Crystal record: LuScMn12P7 (Pm)

The starting structure is that of Sc2Ru12P7 (P-6), with Ru replaced by Mn, and the Sc on one of its sites replaced by Lu.

VASP relaxed the atoms and the lattice in PBE, with PBE PAW potentials (P, Sc_sv, Mn_pv, Lu_3), a 520 eV cutoff, Gaussian smearing of 0.1 eV and 3×3×8 k-points along the computed cell's own vectors. The spins are collinear and spin–orbit coupling is left out, so no moment has an orbital part. An atom's moment is the part within a sphere round it, so the atoms' moments needn't add up to the cell's. In a test, such moments on V to Ni lay typically 0.2 to 0.4 μB from measured ordered moments. In a test, a search of spin orders like the one below ended with antiparallel spins for three in four known antiferromagnets, and with parallel ones for seven in eight ferromagnets.

Computing times, on virtual CPUs of a shared server
Method | k-points | Work | Runs | Total CPU time
PBE (VASP) | 3×3×8 | 1 cell of 21 atoms, relaxed | 10 | 30 h
A total includes any relaxation, mostly from another method's geometry, and further runs for band edges, spin states, other properties or references, whose cells and meshes can differ.

The PBE formation energy is against the pure elements, each relaxed by the same method, and has no fitted corrections. In a test on known compounds, such values lay typically 0.05 eV per atom from measured enthalpies, and over 0.18 in one case of ten. It doesn't show whether the crystal is stable against other compounds.

Net spin moment of the 21-atom cell: PBE gives 4.90 μB
Formation energy: PBE gives −0.727 eV/atom
Volume: PBE gives 12.47 Å³ per atom

In PBE the state given has antiparallel spins that don't cancel, and no gap or one of under 0.1 eV. Its spins started with sizes of 4 μB on some of the Mn. The crystal was first relaxed from a start with parallel spins, and one other pattern of signs was then tried at that geometry. That lay 14 meV per atom of Mn below the first state, so it was relaxed in its turn and is the one given. The first had antiparallel spins that don't cancel, with a net moment of 16.15 μB for this cell. An order that wasn't tried may lie lower. The relaxation kept the symmetry of the atoms and their starting spins. Any distortions of under 0.02 Å were then averaged out. The crystal started in the space group P-6 and ended in Pm. That change may belong to this one state at 0 K, and need not be seen in a sample.

The crystal is monoclinic (Pm). Its 21-atom cell in fractional coordinates:
a, b, c = 9.204, 9.196, 3.557 Å; α, β, γ = 90°, 90°, 119.61°
P 0.9138 0.3803 0
P 0.3334 0.6664 0.5
P 0.6168 0.5339 0
P 0.4684 0.0841 0
P 0.2094 0.2531 0.5
P 0.7464 0.9571 0.5
P 0.0452 0.7905 0.5
Sc 0.6664 0.3351 0.5
Mn 0.8966 0.6199 0
Mn 0.7242 0.1031 0
Mn 0.2363 0.7937 0
Mn 0.5632 0.7702 0
Mn 0.2028 0.4411 0
Mn 0.0549 0.5464 0.5
Mn 0.4515 0.508 0.5
Mn 0.4896 0.9426 0.5
Mn 0.76 0.714 0.5
Mn 0.2878 0.0442 0.5
Mn 0.9535 0.2399 0.5
Mn 0.3797 0.2765 0
Lu 0.0002 0.9997 0

Spin moments in μB, in the same order of atoms:
PBE: −0.07 0.00 −0.01 0.04 0.01 −0.06 0.00 −0.02 1.78 1.44 −2.50 2.47 2.53 0.80 −1.09 −0.34 1.66 −1.69 1.60 −1.67 −0.03